Relaxed structures: C18H14O2S2

Hydrostatic pressure was applied to C18H14O2S2. The atoms and the lattice relaxed at each pressure.

C18H14O2S2 (P-1), relaxed in r2SCAN+D3(BJ) (our DFT code):
{"group": "P-1", "cell": {"a": 3.808, "b": 9.832, "c": 10.657, "alpha": 112.69, "beta": 91.74, "gamma": 92.94}, "sites": [["C", "2i", 0.0195, 0.4231, 0.4744], ["C", "2i", 0.0633, 0.828, 0.705], ["C", "2i", 0.0683, 0.9119, 0.2524], ["C", "2i", 0.1035, 0.6735, 0.6515], ["C", "2i", 0.1074, 0.0743, 0.8582], ["C", "2i", 0.1805, 0.9293, 0.8342], ["C", "2i", 0.1823, 0.6466, 0.166], ["C", "2i", 0.1987, 0.7849, 0.2651], ["C", "2i", 0.3388, 0.5313, 0.1946], ["H", "2i", 0.0608, 0.6222, 0.0657], ["H", "2i", 0.1597, 0.3811, 0.5409], ["H", "2i", 0.1792, 0.1688, 0.9516], ["H", "2i", 0.2432, 0.6344, 0.7201], ["H", "2i", 0.3167, 0.8944, 0.906], ["H", "2i", 0.3286, 0.8012, 0.3627], ["H", "2i", 0.4519, 0.5669, 0.3007], ["O", "2i", 0.3548, 0.4029, 0.1148], ["S", "2i", 0.136, 0.0827, 0.3862]]}

C18H14O2S2 (P-1), relaxed in rVV10 (our DFT code):
{"group": "P-1", "cell": {"a": 3.818, "b": 9.897, "c": 10.598, "alpha": 112.76, "beta": 92.31, "gamma": 93.1}, "sites": [["C", "2i", 0.0189, 0.4231, 0.4743], ["C", "2i", 0.067, 0.8289, 0.7062], ["C", "2i", 0.069, 0.9112, 0.2518], ["C", "2i", 0.1068, 0.6748, 0.6533], ["C", "2i", 0.1088, 0.076, 0.8608], ["C", "2i", 0.1841, 0.9316, 0.8371], ["C", "2i", 0.187, 0.6467, 0.1657], ["C", "2i", 0.2017, 0.7854, 0.2658], ["C", "2i", 0.3436, 0.5322, 0.1955], ["H", "2i", 0.0652, 0.6216, 0.0635], ["H", "2i", 0.1617, 0.3821, 0.5422], ["H", "2i", 0.1809, 0.171, 0.9556], ["H", "2i", 0.2487, 0.637, 0.7238], ["H", "2i", 0.321, 0.8979, 0.911], ["H", "2i", 0.3317, 0.8029, 0.3655], ["H", "2i", 0.4567, 0.568, 0.3034], ["O", "2i", 0.3599, 0.4029, 0.1145], ["S", "2i", 0.1355, 0.0832, 0.3881]]}

C18H14O2S2 (P-1), relaxed in r2SCAN+D3(BJ)-ATM (our DFT code):
{"group": "P-1", "cell": {"a": 3.829, "b": 9.842, "c": 10.719, "alpha": 112.71, "beta": 91.84, "gamma": 92.79}, "sites": [["C", "2i", 0.0199, 0.4231, 0.4744], ["C", "2i", 0.0623, 0.8276, 0.7045], ["C", "2i", 0.069, 0.9122, 0.2523], ["C", "2i", 0.1024, 0.6732, 0.6509], ["C", "2i", 0.1062, 0.0735, 0.8575], ["C", "2i", 0.1791, 0.9285, 0.8331], ["C", "2i", 0.1818, 0.6469, 0.166], ["C", "2i", 0.1987, 0.785, 0.2647], ["C", "2i", 0.3377, 0.5314, 0.1944], ["H", "2i", 0.0606, 0.6225, 0.0663], ["H", "2i", 0.1599, 0.3811, 0.5404], ["H", "2i", 0.1779, 0.1676, 0.9505], ["H", "2i", 0.2415, 0.6337, 0.719], ["H", "2i", 0.3149, 0.8932, 0.9043], ["H", "2i", 0.3283, 0.8011, 0.3617], ["H", "2i", 0.4505, 0.5667, 0.2998], ["O", "2i", 0.3535, 0.4031, 0.1148], ["S", "2i", 0.1363, 0.0826, 0.3858]]}

C18H14O2S2 (P-1), relaxed in HSE06+D3(BJ) (our DFT code):
{"group": "P-1", "cell": {"a": 3.858, "b": 9.89, "c": 10.714, "alpha": 113.22, "beta": 92.71, "gamma": 92.49}, "sites": [["C", "2i", 0.0207, 0.423, 0.4744], ["C", "2i", 0.0641, 0.8288, 0.7037], ["C", "2i", 0.0709, 0.9134, 0.2533], ["C", "2i", 0.1048, 0.0743, 0.8571], ["C", "2i", 0.1054, 0.6743, 0.6501], ["C", "2i", 0.1803, 0.9299, 0.8327], ["C", "2i", 0.1816, 0.649, 0.1679], ["C", "2i", 0.2008, 0.7868, 0.2663], ["C", "2i", 0.336, 0.5341, 0.1971], ["H", "2i", 0.0596, 0.6236, 0.0674], ["H", "2i", 0.1659, 0.3829, 0.5407], ["H", "2i", 0.1757, 0.1687, 0.951], ["H", "2i", 0.2495, 0.6367, 0.7186], ["H", "2i", 0.3168, 0.8961, 0.9049], ["H", "2i", 0.3307, 0.8039, 0.3642], ["H", "2i", 0.4491, 0.5702, 0.3032], ["O", "2i", 0.3492, 0.4064, 0.1179], ["S", "2i", 0.1365, 0.0836, 0.3869]]}

C18H14O2S2 (P-1), relaxed in optB88-vdW (SIESTA):
{"group": "P-1", "cell": {"a": 3.726, "b": 9.931, "c": 10.492, "alpha": 112.01, "beta": 90.12, "gamma": 94.49}, "sites": [["C", "2i", 0.0186, 0.4227, 0.4738], ["C", "2i", 0.0612, 0.9112, 0.2518], ["C", "2i", 0.0737, 0.8295, 0.7077], ["C", "2i", 0.1148, 0.6747, 0.6549], ["C", "2i", 0.1217, 0.0775, 0.8626], ["C", "2i", 0.1833, 0.6457, 0.1636], ["C", "2i", 0.1965, 0.9321, 0.8395], ["C", "2i", 0.2012, 0.7853, 0.2655], ["C", "2i", 0.349, 0.5319, 0.1938], ["H", "2i", 0.0537, 0.6207, 0.0603], ["H", "2i", 0.1677, 0.38, 0.5415], ["H", "2i", 0.1976, 0.1746, 0.958], ["H", "2i", 0.2625, 0.6365, 0.7264], ["H", "2i", 0.3392, 0.8973, 0.9139], ["H", "2i", 0.341, 0.8031, 0.366], ["H", "2i", 0.4699, 0.5694, 0.303], ["O", "2i", 0.3643, 0.402, 0.1129], ["S", "2i", 0.1292, 0.0829, 0.3877]]}

C18H14O2S2 (P-1), at 1 GPa, relaxed in r2SCAN+D3(BJ) (our DFT code):
{"group": "P-1", "cell": {"a": 3.689, "b": 9.68, "c": 10.394, "alpha": 111.51, "beta": 91.36, "gamma": 94.3}, "sites": [["C", "2i", 0.019, 0.4227, 0.4741], ["C", "2i", 0.0647, 0.9104, 0.2524], ["C", "2i", 0.0649, 0.8282, 0.7074], ["C", "2i", 0.1056, 0.6732, 0.6542], ["C", "2i", 0.1133, 0.0754, 0.8612], ["C", "2i", 0.1828, 0.6448, 0.1648], ["C", "2i", 0.1854, 0.9296, 0.8385], ["C", "2i", 0.1976, 0.7826, 0.2661], ["C", "2i", 0.345, 0.5291, 0.1941], ["H", "2i", 0.0609, 0.6222, 0.0625], ["H", "2i", 0.1601, 0.3794, 0.5423], ["H", "2i", 0.1879, 0.1706, 0.9554], ["H", "2i", 0.2469, 0.6337, 0.725], ["H", "2i", 0.324, 0.8939, 0.9121], ["H", "2i", 0.3296, 0.7978, 0.3657], ["H", "2i", 0.4556, 0.5633, 0.3025], ["O", "2i", 0.3683, 0.4012, 0.1125], ["S", "2i", 0.1349, 0.0818, 0.3874]]}

C18H14O2S2 (P-1), at 1 GPa, relaxed in rVV10 (our DFT code):
{"group": "P-1", "cell": {"a": 3.707, "b": 9.775, "c": 10.357, "alpha": 111.83, "beta": 91.65, "gamma": 94.03}, "sites": [["C", "2i", 0.0181, 0.4228, 0.4741], ["C", "2i", 0.0649, 0.91, 0.252], ["C", "2i", 0.069, 0.829, 0.708], ["C", "2i", 0.1087, 0.6744, 0.6554], ["C", "2i", 0.1151, 0.0768, 0.863], ["C", "2i", 0.1866, 0.645, 0.1643], ["C", "2i", 0.1892, 0.9315, 0.8404], ["C", "2i", 0.2003, 0.7833, 0.2665], ["C", "2i", 0.3485, 0.5299, 0.1944], ["H", "2i", 0.0638, 0.6216, 0.0606], ["H", "2i", 0.1608, 0.3803, 0.5435], ["H", "2i", 0.1894, 0.1723, 0.9584], ["H", "2i", 0.2511, 0.6361, 0.7278], ["H", "2i", 0.3282, 0.897, 0.9155], ["H", "2i", 0.3328, 0.7997, 0.3677], ["H", "2i", 0.4612, 0.5647, 0.3041], ["O", "2i", 0.3699, 0.4008, 0.112], ["S", "2i", 0.134, 0.0824, 0.3892]]}

C18H14O2S2 (P-1), at 1 GPa, relaxed in r2SCAN+D3(BJ)-ATM (our DFT code):
{"group": "P-1", "cell": {"a": 3.704, "b": 9.697, "c": 10.425, "alpha": 111.61, "beta": 91.33, "gamma": 94.06}, "sites": [["C", "2i", 0.0191, 0.4227, 0.4741], ["C", "2i", 0.0648, 0.9107, 0.2525], ["C", "2i", 0.0649, 0.828, 0.707], ["C", "2i", 0.1055, 0.6731, 0.6537], ["C", "2i", 0.113, 0.075, 0.8606], ["C", "2i", 0.1817, 0.645, 0.165], ["C", "2i", 0.185, 0.9292, 0.8377], ["C", "2i", 0.1975, 0.7828, 0.2659], ["C", "2i", 0.3439, 0.5292, 0.194], ["H", "2i", 0.0586, 0.6222, 0.0632], ["H", "2i", 0.1603, 0.3795, 0.542], ["H", "2i", 0.1871, 0.1699, 0.9546], ["H", "2i", 0.2466, 0.6334, 0.7241], ["H", "2i", 0.3234, 0.8934, 0.9109], ["H", "2i", 0.3302, 0.7981, 0.365], ["H", "2i", 0.4559, 0.5635, 0.3019], ["O", "2i", 0.366, 0.4013, 0.1126], ["S", "2i", 0.1347, 0.0819, 0.3872]]}

C18H14O2S2 (P-1), at 1 GPa, relaxed in HSE06+D3(BJ) (our DFT code):
{"group": "P-1", "cell": {"a": 3.72, "b": 9.73, "c": 10.414, "alpha": 112.02, "beta": 92.03, "gamma": 94.1}, "sites": [["C", "2i", 0.0199, 0.4226, 0.474], ["C", "2i", 0.0668, 0.8293, 0.7065], ["C", "2i", 0.0672, 0.9118, 0.2532], ["C", "2i", 0.109, 0.6742, 0.6531], ["C", "2i", 0.1107, 0.076, 0.8606], ["C", "2i", 0.1826, 0.6471, 0.1665], ["C", "2i", 0.1856, 0.9307, 0.8376], ["C", "2i", 0.1998, 0.7845, 0.2674], ["C", "2i", 0.3423, 0.5317, 0.1966], ["H", "2i", 0.06, 0.6233, 0.0638], ["H", "2i", 0.1667, 0.3812, 0.5419], ["H", "2i", 0.1836, 0.1713, 0.9556], ["H", "2i", 0.2556, 0.6365, 0.7237], ["H", "2i", 0.3242, 0.8965, 0.912], ["H", "2i", 0.3313, 0.8008, 0.3675], ["H", "2i", 0.4534, 0.5668, 0.3052], ["O", "2i", 0.362, 0.4044, 0.1156], ["S", "2i", 0.1347, 0.0828, 0.3882]]}

C18H14O2S2 (P-1), at 2 GPa, relaxed in r2SCAN+D3(BJ) (our DFT code):
{"group": "P-1", "cell": {"a": 3.612, "b": 9.599, "c": 10.195, "alpha": 110.89, "beta": 90.86, "gamma": 94.75}, "sites": [["C", "2i", 0.0185, 0.4224, 0.474], ["C", "2i", 0.0617, 0.9096, 0.2531], ["C", "2i", 0.0667, 0.8283, 0.7087], ["C", "2i", 0.1079, 0.673, 0.6558], ["C", "2i", 0.1188, 0.0763, 0.8626], ["C", "2i", 0.1804, 0.6435, 0.1644], ["C", "2i", 0.1901, 0.9299, 0.841], ["C", "2i", 0.1972, 0.7811, 0.2672], ["C", "2i", 0.3479, 0.5272, 0.1934], ["H", "2i", 0.054, 0.6219, 0.0613], ["H", "2i", 0.1605, 0.3781, 0.5432], ["H", "2i", 0.195, 0.172, 0.9572], ["H", "2i", 0.2507, 0.6333, 0.7281], ["H", "2i", 0.3309, 0.8937, 0.9157], ["H", "2i", 0.3336, 0.7957, 0.3677], ["H", "2i", 0.4611, 0.5607, 0.303], ["O", "2i", 0.3728, 0.3994, 0.1105], ["S", "2i", 0.1342, 0.0815, 0.3886]]}

C18H14O2S2 (P-1), at 2 GPa, relaxed in rVV10 (our DFT code):
{"group": "P-1", "cell": {"a": 3.628, "b": 9.677, "c": 10.209, "alpha": 111.13, "beta": 91.33, "gamma": 94.98}, "sites": [["C", "2i", 0.018, 0.4225, 0.474], ["C", "2i", 0.0632, 0.909, 0.2525], ["C", "2i", 0.0688, 0.8292, 0.7093], ["C", "2i", 0.1096, 0.6743, 0.6569], ["C", "2i", 0.1179, 0.0778, 0.8643], ["C", "2i", 0.1862, 0.6438, 0.1639], ["C", "2i", 0.1909, 0.9319, 0.8427], ["C", "2i", 0.1993, 0.7817, 0.2675], ["C", "2i", 0.3508, 0.5281, 0.194], ["H", "2i", 0.0631, 0.6218, 0.0591], ["H", "2i", 0.1616, 0.3794, 0.5443], ["H", "2i", 0.1941, 0.1738, 0.9602], ["H", "2i", 0.2534, 0.636, 0.7306], ["H", "2i", 0.3315, 0.897, 0.9189], ["H", "2i", 0.3327, 0.7972, 0.3698], ["H", "2i", 0.4622, 0.5617, 0.3049], ["O", "2i", 0.3755, 0.3995, 0.1103], ["S", "2i", 0.134, 0.0819, 0.3902]]}

C18H14O2S2 (P-1), at 2 GPa, relaxed in r2SCAN+D3(BJ)-ATM (our DFT code):
{"group": "P-1", "cell": {"a": 3.623, "b": 9.611, "c": 10.229, "alpha": 110.97, "beta": 90.93, "gamma": 94.68}, "sites": [["C", "2i", 0.0187, 0.4225, 0.474], ["C", "2i", 0.0617, 0.9098, 0.253], ["C", "2i", 0.0666, 0.8282, 0.7085], ["C", "2i", 0.1077, 0.673, 0.6554], ["C", "2i", 0.1182, 0.076, 0.8622], ["C", "2i", 0.1802, 0.6438, 0.1645], ["C", "2i", 0.1895, 0.9297, 0.8404], ["C", "2i", 0.1967, 0.7814, 0.267], ["C", "2i", 0.347, 0.5276, 0.1935], ["H", "2i", 0.0545, 0.6221, 0.0616], ["H", "2i", 0.1609, 0.3783, 0.5429], ["H", "2i", 0.1942, 0.1716, 0.9568], ["H", "2i", 0.2505, 0.6332, 0.7274], ["H", "2i", 0.33, 0.8936, 0.9149], ["H", "2i", 0.3324, 0.796, 0.3673], ["H", "2i", 0.4597, 0.5611, 0.3029], ["O", "2i", 0.372, 0.3998, 0.1109], ["S", "2i", 0.1338, 0.0815, 0.3884]]}

C18H14O2S2 (P-1), at 2 GPa, relaxed in HSE06+D3(BJ) (our DFT code):
{"group": "P-1", "cell": {"a": 3.625, "b": 9.629, "c": 10.22, "alpha": 111.27, "beta": 91.49, "gamma": 94.71}, "sites": [["C", "2i", 0.0191, 0.4223, 0.474], ["C", "2i", 0.0645, 0.9106, 0.2536], ["C", "2i", 0.068, 0.8295, 0.7079], ["C", "2i", 0.1105, 0.6739, 0.6548], ["C", "2i", 0.1152, 0.0768, 0.8622], ["C", "2i", 0.1818, 0.6454, 0.1657], ["C", "2i", 0.1893, 0.9307, 0.8403], ["C", "2i", 0.1994, 0.7824, 0.2681], ["C", "2i", 0.3459, 0.529, 0.1954], ["H", "2i", 0.057, 0.6232, 0.062], ["H", "2i", 0.1654, 0.3795, 0.543], ["H", "2i", 0.19, 0.1725, 0.9576], ["H", "2i", 0.2573, 0.6356, 0.7271], ["H", "2i", 0.3296, 0.8958, 0.9157], ["H", "2i", 0.3336, 0.7977, 0.3694], ["H", "2i", 0.4577, 0.5628, 0.3053], ["O", "2i", 0.3682, 0.402, 0.113], ["S", "2i", 0.1344, 0.082, 0.3891]]}

C18H14O2S2 (P-1), at 4 GPa, relaxed in r2SCAN+D3(BJ) (our DFT code):
{"group": "P-1", "cell": {"a": 3.504, "b": 9.472, "c": 9.947, "alpha": 109.95, "beta": 90.32, "gamma": 95.76}, "sites": [["C", "2i", 0.0184, 0.4221, 0.4739], ["C", "2i", 0.0582, 0.9084, 0.2543], ["C", "2i", 0.0671, 0.8285, 0.7107], ["C", "2i", 0.1101, 0.6728, 0.658], ["C", "2i", 0.125, 0.0777, 0.8643], ["C", "2i", 0.1773, 0.6418, 0.164], ["C", "2i", 0.1946, 0.9304, 0.8444], ["C", "2i", 0.1962, 0.7791, 0.2691], ["C", "2i", 0.3509, 0.5248, 0.1927], ["H", "2i", 0.0468, 0.6221, 0.0596], ["H", "2i", 0.1624, 0.3767, 0.5445], ["H", "2i", 0.2044, 0.1744, 0.9594], ["H", "2i", 0.2556, 0.6332, 0.7324], ["H", "2i", 0.3373, 0.7926, 0.3709], ["H", "2i", 0.3387, 0.8937, 0.9207], ["H", "2i", 0.4657, 0.5569, 0.3041], ["O", "2i", 0.379, 0.3972, 0.1079], ["S", "2i", 0.1344, 0.0812, 0.3904]]}

C18H14O2S2 (P-1), at 4 GPa, relaxed in rVV10 (our DFT code):
{"group": "P-1", "cell": {"a": 3.521, "b": 9.553, "c": 9.981, "alpha": 110.21, "beta": 90.73, "gamma": 95.89}, "sites": [["C", "2i", 0.0181, 0.4222, 0.474], ["C", "2i", 0.0606, 0.9079, 0.2538], ["C", "2i", 0.0681, 0.8293, 0.7109], ["C", "2i", 0.1107, 0.674, 0.6589], ["C", "2i", 0.1232, 0.0788, 0.8656], ["C", "2i", 0.1832, 0.6421, 0.1636], ["C", "2i", 0.1944, 0.9321, 0.8455], ["C", "2i", 0.1991, 0.7796, 0.2693], ["C", "2i", 0.3537, 0.5254, 0.193], ["H", "2i", 0.0553, 0.622, 0.0579], ["H", "2i", 0.1628, 0.3778, 0.5455], ["H", "2i", 0.2025, 0.1757, 0.9618], ["H", "2i", 0.2569, 0.6358, 0.7346], ["H", "2i", 0.3373, 0.7938, 0.3726], ["H", "2i", 0.3379, 0.8963, 0.9229], ["H", "2i", 0.4677, 0.5575, 0.3053], ["O", "2i", 0.3798, 0.3968, 0.1076], ["S", "2i", 0.1352, 0.0815, 0.3918]]}

C18H14O2S2 (P-1), at 4 GPa, relaxed in r2SCAN+D3(BJ)-ATM (our DFT code):
{"group": "P-1", "cell": {"a": 3.514, "b": 9.483, "c": 9.971, "alpha": 110.02, "beta": 90.37, "gamma": 95.71}, "sites": [["C", "2i", 0.0184, 0.4221, 0.4739], ["C", "2i", 0.0581, 0.9086, 0.2542], ["C", "2i", 0.0674, 0.8284, 0.7105], ["C", "2i", 0.1103, 0.6728, 0.6578], ["C", "2i", 0.1248, 0.0774, 0.8641], ["C", "2i", 0.1774, 0.6421, 0.1641], ["C", "2i", 0.1945, 0.9303, 0.8441], ["C", "2i", 0.1959, 0.7794, 0.2689], ["C", "2i", 0.3505, 0.5252, 0.1928], ["H", "2i", 0.0473, 0.6222, 0.0598], ["H", "2i", 0.1627, 0.3769, 0.5442], ["H", "2i", 0.2038, 0.1741, 0.9592], ["H", "2i", 0.2558, 0.6331, 0.7318], ["H", "2i", 0.3365, 0.793, 0.3706], ["H", "2i", 0.3382, 0.8936, 0.9202], ["H", "2i", 0.4652, 0.5576, 0.304], ["O", "2i", 0.3784, 0.3976, 0.1083], ["S", "2i", 0.1339, 0.0813, 0.3902]]}

C18H14O2S2 (P-1), at 4 GPa, relaxed in HSE06+D3(BJ) (our DFT code):
{"group": "P-1", "cell": {"a": 3.511, "b": 9.492, "c": 9.941, "alpha": 110.23, "beta": 90.75, "gamma": 95.79}, "sites": [["C", "2i", 0.0184, 0.4219, 0.4738], ["C", "2i", 0.0602, 0.9094, 0.2547], ["C", "2i", 0.0697, 0.8296, 0.7101], ["C", "2i", 0.114, 0.6736, 0.6572], ["C", "2i", 0.1227, 0.0782, 0.8641], ["C", "2i", 0.1783, 0.6435, 0.1652], ["C", "2i", 0.1953, 0.9313, 0.844], ["C", "2i", 0.1984, 0.7803, 0.27], ["C", "2i", 0.3491, 0.5263, 0.1945], ["H", "2i", 0.0488, 0.6232, 0.0601], ["H", "2i", 0.1667, 0.3776, 0.5441], ["H", "2i", 0.2005, 0.175, 0.9601], ["H", "2i", 0.2639, 0.6353, 0.7315], ["H", "2i", 0.3379, 0.7945, 0.3726], ["H", "2i", 0.3391, 0.8957, 0.9211], ["H", "2i", 0.4634, 0.5587, 0.3062], ["O", "2i", 0.3741, 0.3994, 0.1101], ["S", "2i", 0.1337, 0.0817, 0.3908]]}

C18H14O2S2 (P-1), at 4 GPa, relaxed in optB88-vdW (SIESTA):
{"group": "P-1", "cell": {"a": 3.484, "b": 9.602, "c": 9.949, "alpha": 70.32, "beta": 89.39, "gamma": 83.31}, "sites": [["C", "2i", 0.019, 0.5781, 0.4736], ["C", "2i", 0.0555, 0.0921, 0.2544], ["C", "2i", 0.0723, 0.1701, 0.712], ["C", "2i", 0.1186, 0.3258, 0.6599], ["C", "2i", 0.133, 0.9196, 0.8666], ["C", "2i", 0.1763, 0.3594, 0.1625], ["C", "2i", 0.2002, 0.2207, 0.2696], ["C", "2i", 0.2038, 0.0673, 0.8473], ["C", "2i", 0.355, 0.4757, 0.192], ["H", "2i", 0.0369, 0.3795, 0.0565], ["H", "2i", 0.1737, 0.6236, 0.5444], ["H", "2i", 0.2157, 0.8203, 0.963], ["H", "2i", 0.274, 0.364, 0.7361], ["H", "2i", 0.3501, 0.2063, 0.3731], ["H", "2i", 0.3535, 0.1042, 0.9249], ["H", "2i", 0.4795, 0.4417, 0.305], ["O", "2i", 0.3769, 0.6053, 0.107], ["S", "2i", 0.1315, 0.9187, 0.3918]]}
